Relaxed structures: SiO2

In SiO2, one O atom in 24 (site 2 of 8) was replaced by N, S or Se. All runs used one cell of 36 atoms, in which the atoms and the lattice relaxed.

SiO2 (C2/m), relaxed in r2SCAN+D4:
{"group": "C2/m", "cell": {"a": 10.436, "b": 15.085, "c": 8.927, "beta": 105.52}, "sites": [["O", "4e", 0.25, 0.25, 0], ["O", "4g", 0, 0.2755, 0], ["O", "4i", 0.1159, 0, 0.2698], ["O", "4i", 0.2358, 0, 0.7054], ["O", "8j", 0.0587, 0.1239, 0.7134], ["O", "8j", 0.1534, 0.1627, 0.1946], ["O", "8j", 0.1787, 0.123, 0.4876], ["O", "8j", 0.1883, 0.3357, 0.2287], ["Si", "8j", 0.0972, 0.1025, 0.3104], ["Si", "8j", 0.1478, 0.2559, 0.1049], ["Si", "8j", 0.1961, 0.1026, 0.6694]]}

N substituting for O (site 2 of 8) in SiO2 (C2/m), 1 in 24, spin-polarized, relaxed in HSE06:
{"group": "C2", "cell": {"a": 10.429, "b": 15.102, "c": 9.007, "beta": 104.75}, "sites": [["N", "2a", 0, 0.2818, 0], ["O", "2a", 0, 0.7208, 0], ["O", "4c", 0.0531, 0.877, 0.6949], ["O", "4c", 0.0551, 0.1241, 0.7058], ["O", "4c", 0.1157, 0.0002, 0.2666], ["O", "4c", 0.1473, 0.8356, 0.1928], ["O", "4c", 0.157, 0.1635, 0.2004], ["O", "4c", 0.1825, 0.1199, 0.4883], ["O", "4c", 0.1891, 0.8808, 0.4842], ["O", "4c", 0.1912, 0.6642, 0.2292], ["O", "4c", 0.1959, 0.3337, 0.2358], ["O", "4c", 0.2346, 0.9999, 0.707], ["O", "4c", 0.2485, 0.7501, 0.9996], ["Si", "4c", 0.0999, 0.8983, 0.3121], ["Si", "4c", 0.1, 0.102, 0.3132], ["Si", "4c", 0.1461, 0.7425, 0.1051], ["Si", "4c", 0.1528, 0.2563, 0.1102], ["Si", "4c", 0.1952, 0.8982, 0.6627], ["Si", "4c", 0.1953, 0.1022, 0.6683]]}

N substituting for O (site 2 of 8) in SiO2 (C2/m), 1 in 24, spin-polarized, relaxed in PBEsol:
{"group": "C2", "cell": {"a": 10.457, "b": 15.103, "c": 9.035, "beta": 104.83}, "sites": [["N", "2a", 0, 0.2803, 0], ["O", "2a", 0, 0.7216, 0], ["O", "4c", 0.0516, 0.8706, 0.6903], ["O", "4c", 0.0535, 0.1305, 0.7018], ["O", "4c", 0.1061, 0.0002, 0.2622], ["O", "4c", 0.1497, 0.8366, 0.1938], ["O", "4c", 0.1603, 0.1626, 0.2018], ["O", "4c", 0.1865, 0.1169, 0.4889], ["O", "4c", 0.19, 0.6637, 0.229], ["O", "4c", 0.1931, 0.8841, 0.4845], ["O", "4c", 0.1943, 0.3342, 0.2361], ["O", "4c", 0.2275, 0.9998, 0.7141], ["O", "4c", 0.2486, 0.7503, 0.9992], ["Si", "4c", 0.0991, 0.8979, 0.3131], ["Si", "4c", 0.0995, 0.1025, 0.3141], ["Si", "4c", 0.1465, 0.7429, 0.1056], ["Si", "4c", 0.1521, 0.2559, 0.1106], ["Si", "4c", 0.1939, 0.1026, 0.6689], ["Si", "4c", 0.194, 0.8977, 0.663]]}

N substituting for O (site 2 of 8) in SiO2 (C2/m), 1 in 24, spin-polarized, relaxed in r2SCAN:
{"group": "C2", "cell": {"a": 10.456, "b": 15.05, "c": 8.997, "beta": 104.88}, "sites": [["N", "2a", 0, 0.2797, 0], ["O", "2a", 0, 0.7218, 0], ["O", "4c", 0.0524, 0.8714, 0.6932], ["O", "4c", 0.0544, 0.1297, 0.7052], ["O", "4c", 0.107, 0.0002, 0.2642], ["O", "4c", 0.149, 0.8364, 0.1932], ["O", "4c", 0.1597, 0.1628, 0.2016], ["O", "4c", 0.1829, 0.118, 0.489], ["O", "4c", 0.1901, 0.883, 0.4846], ["O", "4c", 0.1905, 0.6639, 0.2288], ["O", "4c", 0.1948, 0.3341, 0.2356], ["O", "4c", 0.2272, 0.9999, 0.7118], ["O", "4c", 0.2482, 0.7502, 0.9992], ["Si", "4c", 0.0985, 0.8977, 0.3123], ["Si", "4c", 0.0988, 0.1027, 0.3133], ["Si", "4c", 0.1463, 0.7429, 0.105], ["Si", "4c", 0.1529, 0.2558, 0.1104], ["Si", "4c", 0.1936, 0.1029, 0.6695], ["Si", "4c", 0.1937, 0.8975, 0.6635]]}

N substituting for O (site 2 of 8) in SiO2 (C2/m), 1 in 24, spin-polarized, relaxed in r2SCAN+D4:
{"group": "C2", "cell": {"a": 10.446, "b": 15.022, "c": 8.977, "beta": 104.84}, "sites": [["N", "2a", 0, 0.281, 0], ["O", "2a", 0, 0.7211, 0], ["O", "4c", 0.0522, 0.8698, 0.6913], ["O", "4c", 0.0543, 0.1314, 0.7029], ["O", "4c", 0.103, 0.0002, 0.2616], ["O", "4c", 0.1485, 0.8366, 0.1923], ["O", "4c", 0.1589, 0.1624, 0.2002], ["O", "4c", 0.1843, 0.1167, 0.4881], ["O", "4c", 0.1902, 0.6639, 0.2296], ["O", "4c", 0.191, 0.8844, 0.4837], ["O", "4c", 0.1945, 0.3339, 0.2367], ["O", "4c", 0.2255, 0.9998, 0.7134], ["O", "4c", 0.2483, 0.7503, 0.9992], ["Si", "4c", 0.0976, 0.8976, 0.3117], ["Si", "4c", 0.098, 0.1027, 0.3127], ["Si", "4c", 0.1462, 0.7427, 0.105], ["Si", "4c", 0.1526, 0.256, 0.1102], ["Si", "4c", 0.1936, 0.103, 0.669], ["Si", "4c", 0.1936, 0.8974, 0.663]]}

S substituting for O (site 2 of 8) in SiO2 (C2/m), 1 in 24, relaxed in HSE06:
{"group": "C2", "cell": {"a": 10.689, "b": 14.992, "c": 8.831, "beta": 103.48}, "sites": [["O", "2a", 0, 0.7022, 0], ["O", "4c", 0.0527, 0.8869, 0.6848], ["O", "4c", 0.0608, 0.1156, 0.6972], ["O", "4c", 0.1114, 0.0008, 0.2468], ["O", "4c", 0.1216, 0.166, 0.1719], ["O", "4c", 0.124, 0.8322, 0.1722], ["O", "4c", 0.1803, 0.1208, 0.4714], ["O", "4c", 0.187, 0.8804, 0.4662], ["O", "4c", 0.1943, 0.6652, 0.2409], ["O", "4c", 0.2172, 0.3236, 0.2577], ["O", "4c", 0.2396, 0.7432, 0.992], ["O", "4c", 0.2441, 0.9984, 0.6927], ["S", "2a", 0, 0.3402, 0], ["Si", "4c", 0.0883, 0.1011, 0.3008], ["Si", "4c", 0.0926, 0.8995, 0.2987], ["Si", "4c", 0.1393, 0.7347, 0.1013], ["Si", "4c", 0.1575, 0.2612, 0.1113], ["Si", "4c", 0.1918, 0.8984, 0.6472], ["Si", "4c", 0.1985, 0.1007, 0.6558]]}

S substituting for O (site 2 of 8) in SiO2 (C2/m), 1 in 24, relaxed in PBEsol:
{"group": "C2", "cell": {"a": 10.71, "b": 15.029, "c": 8.836, "beta": 103.54}, "sites": [["O", "2a", 0, 0.7001, 0], ["O", "4c", 0.0529, 0.8864, 0.6823], ["O", "4c", 0.0611, 0.1162, 0.6945], ["O", "4c", 0.1089, 0.0009, 0.242], ["O", "4c", 0.1186, 0.1659, 0.1687], ["O", "4c", 0.1219, 0.8326, 0.1694], ["O", "4c", 0.183, 0.1201, 0.4692], ["O", "4c", 0.1896, 0.8813, 0.4642], ["O", "4c", 0.1933, 0.6657, 0.243], ["O", "4c", 0.2164, 0.3227, 0.2599], ["O", "4c", 0.2401, 0.743, 0.9923], ["O", "4c", 0.2462, 0.9982, 0.6946], ["S", "2a", 0, 0.3421, 0], ["Si", "4c", 0.0873, 0.101, 0.2996], ["Si", "4c", 0.0917, 0.8999, 0.2977], ["Si", "4c", 0.1389, 0.7345, 0.1012], ["Si", "4c", 0.1561, 0.2617, 0.1106], ["Si", "4c", 0.1926, 0.8985, 0.646], ["Si", "4c", 0.1995, 0.1005, 0.6543]]}

S substituting for O (site 2 of 8) in SiO2 (C2/m), 1 in 24, relaxed in r2SCAN:
{"group": "C2", "cell": {"a": 10.682, "b": 14.973, "c": 8.796, "beta": 103.48}, "sites": [["O", "2a", 0, 0.6997, 0], ["O", "4c", 0.0534, 0.8874, 0.683], ["O", "4c", 0.0616, 0.1152, 0.695], ["O", "4c", 0.109, 0.0009, 0.2421], ["O", "4c", 0.1173, 0.1665, 0.1681], ["O", "4c", 0.1204, 0.8322, 0.1686], ["O", "4c", 0.1817, 0.1203, 0.4685], ["O", "4c", 0.188, 0.881, 0.4634], ["O", "4c", 0.1938, 0.6659, 0.2433], ["O", "4c", 0.2172, 0.3223, 0.2603], ["O", "4c", 0.2399, 0.7431, 0.9921], ["O", "4c", 0.2463, 0.9982, 0.6925], ["S", "2a", 0, 0.3425, 0], ["Si", "4c", 0.0867, 0.1011, 0.2986], ["Si", "4c", 0.091, 0.8999, 0.2966], ["Si", "4c", 0.1386, 0.7342, 0.101], ["Si", "4c", 0.1564, 0.2619, 0.1107], ["Si", "4c", 0.1928, 0.8983, 0.6455], ["Si", "4c", 0.1997, 0.1005, 0.6538]]}

S substituting for O (site 2 of 8) in SiO2 (C2/m), 1 in 24, relaxed in r2SCAN+D4:
{"group": "C2", "cell": {"a": 10.64, "b": 14.957, "c": 8.745, "beta": 103.38}, "sites": [["O", "2a", 0, 0.6975, 0], ["O", "4c", 0.0541, 0.8881, 0.6815], ["O", "4c", 0.0624, 0.1144, 0.6927], ["O", "4c", 0.1068, 0.001, 0.2366], ["O", "4c", 0.1128, 0.1673, 0.1646], ["O", "4c", 0.1178, 0.8321, 0.1656], ["O", "4c", 0.1831, 0.1191, 0.4654], ["O", "4c", 0.1891, 0.8822, 0.4606], ["O", "4c", 0.1931, 0.6665, 0.2459], ["O", "4c", 0.217, 0.3213, 0.2626], ["O", "4c", 0.2406, 0.7428, 0.9927], ["O", "4c", 0.2489, 0.998, 0.6927], ["S", "2a", 0, 0.3451, 0], ["Si", "4c", 0.0853, 0.1008, 0.2961], ["Si", "4c", 0.0899, 0.9003, 0.2942], ["Si", "4c", 0.1382, 0.7336, 0.101], ["Si", "4c", 0.1551, 0.2627, 0.1101], ["Si", "4c", 0.1941, 0.8984, 0.6441], ["Si", "4c", 0.2012, 0.1, 0.6519]]}

Se substituting for O (site 2 of 8) in SiO2 (C2/m), 1 in 24, relaxed in HSE06:
{"group": "C2", "cell": {"a": 10.772, "b": 14.949, "c": 8.809, "beta": 103.24}, "sites": [["O", "2a", 0, 0.6991, 0], ["O", "4c", 0.0515, 0.8876, 0.6811], ["O", "4c", 0.0615, 0.116, 0.6987], ["O", "4c", 0.1088, 0.001, 0.2426], ["O", "4c", 0.12, 0.8311, 0.1698], ["O", "4c", 0.1202, 0.1668, 0.1707], ["O", "4c", 0.1777, 0.12, 0.4701], ["O", "4c", 0.187, 0.8816, 0.463], ["O", "4c", 0.1948, 0.6649, 0.2422], ["O", "4c", 0.2228, 0.3212, 0.2628], ["O", "4c", 0.2367, 0.742, 0.9901], ["O", "4c", 0.243, 0.9979, 0.6928], ["Se", "2a", 0, 0.3518, 0], ["Si", "4c", 0.0864, 0.1013, 0.2991], ["Si", "4c", 0.0913, 0.8997, 0.2968], ["Si", "4c", 0.1376, 0.7332, 0.1007], ["Si", "4c", 0.1611, 0.2617, 0.1132], ["Si", "4c", 0.1898, 0.8982, 0.6443], ["Si", "4c", 0.1977, 0.1006, 0.6555]]}

Se substituting for O (site 2 of 8) in SiO2 (C2/m), 1 in 24, relaxed in PBEsol:
{"group": "C2", "cell": {"a": 10.789, "b": 14.989, "c": 8.805, "beta": 103.32}, "sites": [["O", "2a", 0, 0.6969, 0], ["O", "4c", 0.0514, 0.8868, 0.6777], ["O", "4c", 0.0619, 0.1168, 0.6959], ["O", "4c", 0.1054, 0.001, 0.2366], ["O", "4c", 0.1172, 0.1667, 0.1672], ["O", "4c", 0.1178, 0.8315, 0.1671], ["O", "4c", 0.1807, 0.1186, 0.4677], ["O", "4c", 0.1901, 0.8832, 0.4608], ["O", "4c", 0.1938, 0.6654, 0.2445], ["O", "4c", 0.2221, 0.3202, 0.2654], ["O", "4c", 0.2371, 0.7419, 0.9903], ["O", "4c", 0.245, 0.9977, 0.6959], ["Se", "2a", 0, 0.3537, 0], ["Si", "4c", 0.0854, 0.101, 0.2975], ["Si", "4c", 0.0903, 0.9001, 0.2956], ["Si", "4c", 0.1373, 0.733, 0.1008], ["Si", "4c", 0.1597, 0.2622, 0.1124], ["Si", "4c", 0.1908, 0.8984, 0.6431], ["Si", "4c", 0.1987, 0.1002, 0.6542]]}

Se substituting for O (site 2 of 8) in SiO2 (C2/m), 1 in 24, relaxed in r2SCAN:
{"group": "C2", "cell": {"a": 10.763, "b": 14.934, "c": 8.765, "beta": 103.26}, "sites": [["O", "2a", 0, 0.6966, 0], ["O", "4c", 0.0523, 0.888, 0.6796], ["O", "4c", 0.0624, 0.1156, 0.6967], ["O", "4c", 0.1059, 0.0011, 0.2369], ["O", "4c", 0.1158, 0.1674, 0.1667], ["O", "4c", 0.1167, 0.8312, 0.1662], ["O", "4c", 0.1791, 0.1189, 0.4671], ["O", "4c", 0.1879, 0.8826, 0.46], ["O", "4c", 0.1944, 0.6657, 0.2446], ["O", "4c", 0.2226, 0.3199, 0.2657], ["O", "4c", 0.2368, 0.7419, 0.9899], ["O", "4c", 0.2453, 0.9977, 0.6934], ["Se", "2a", 0, 0.354, 0], ["Si", "4c", 0.0847, 0.1011, 0.2965], ["Si", "4c", 0.0896, 0.9001, 0.2943], ["Si", "4c", 0.137, 0.7327, 0.1004], ["Si", "4c", 0.16, 0.2624, 0.1127], ["Si", "4c", 0.191, 0.8982, 0.6428], ["Si", "4c", 0.1989, 0.1002, 0.6538]]}

Se substituting for O (site 2 of 8) in SiO2 (C2/m), 1 in 24, relaxed in r2SCAN+D4:
{"group": "C2", "cell": {"a": 10.72, "b": 14.909, "c": 8.714, "beta": 103.17}, "sites": [["O", "2a", 0, 0.6946, 0], ["O", "4c", 0.0531, 0.8886, 0.6789], ["O", "4c", 0.0633, 0.1148, 0.6945], ["O", "4c", 0.1039, 0.0012, 0.232], ["O", "4c", 0.1113, 0.1682, 0.1631], ["O", "4c", 0.1143, 0.8311, 0.1632], ["O", "4c", 0.1806, 0.1181, 0.464], ["O", "4c", 0.1885, 0.8834, 0.4574], ["O", "4c", 0.1936, 0.6662, 0.2471], ["O", "4c", 0.2221, 0.3189, 0.2679], ["O", "4c", 0.2377, 0.7415, 0.9904], ["O", "4c", 0.2479, 0.9974, 0.6931], ["Se", "2a", 0, 0.3568, 0], ["Si", "4c", 0.0834, 0.101, 0.2941], ["Si", "4c", 0.0884, 0.9005, 0.2919], ["Si", "4c", 0.1367, 0.7321, 0.1004], ["Si", "4c", 0.1586, 0.2632, 0.112], ["Si", "4c", 0.1922, 0.8982, 0.6414], ["Si", "4c", 0.2004, 0.0998, 0.6517]]}
